Crystal record: AgCuIn (F-43m)

This crystal was modelled from AgCuAl (F-43m; itself made from PtAl2 by substitution) by replacing Al by In.

Method
Structure relaxed by PBEsol in a DFT program. Relaxed separately: the machine-learned potential PET-OMat-S and r2SCAN.

Computing times, on virtual CPUs of a shared Intel Xeon (Granite Rapids) server
Method | k-points | One run
PBEsol | 11×11×11 | 23 s on 1 CPU
r2SCAN | 11×11×11 | 19 s on 1 CPU
PET-OMat-S | n/a | under 1 s on 1 CPU
One run is the wall time to compute the 3-atom cell from scratch, at fixed geometry with those k-points, plus any analysis of its bands, orbitals and charges, which differs between methods.

The plasma energy is the unscreened one, from the bands' slopes on the Fermi surface, which was sampled on a fine grid of its own, and not on the k-mesh. It is not the plasmon's energy, which is shifted by transitions between bands. Among metals that have been measured, Drude fits to optical data mostly come within 10% of such values for simple and noble metals. They are up to about 40% lower for transition metals and their compounds, and lower still for strongly correlated ones. The resistivity is only the part that phonons cause in a perfect, ordered crystal, by the Boltzmann equation with harmonic phonons and no thermal expansion. In tests, half of 39 compounds measured 1.2 to 2 times PBEsol's, in part from their defects. A third measured more, carbides often several times as much, and a few somewhat less.

Structure
The crystal is cubic, F-43m (No. 216), with a = 6.066 Å. Its sites are In 4d (1/4, 1/4, 3/4); Cu 4a (0, 0, 0); Ag 4c (1/4, 1/4, 1/4).

Stability
At 0 K, PBEsol finds no imaginary vibration in a supercell of 81 atoms. In PBEsol it is unstable against its elements.

Properties
Formation energy (eV/atom): PBEsol gives 0.113, PET-OMat-S gives 0.092, r2SCAN gives 0.094
Volume per atom (Å³): PBEsol gives 18.61, PET-OMat-S gives 19.89, r2SCAN gives 19.08
Resistivity from phonons at 300 K (mean over directions), in μΩ cm: PBEsol gives 4.92, r2SCAN gives 5.40
Drude plasma energy (mean over directions), in eV: PBEsol gives 8.79, r2SCAN gives 8.82

It has no band gap in PBEsol, and the states at the Fermi level are mainly In p.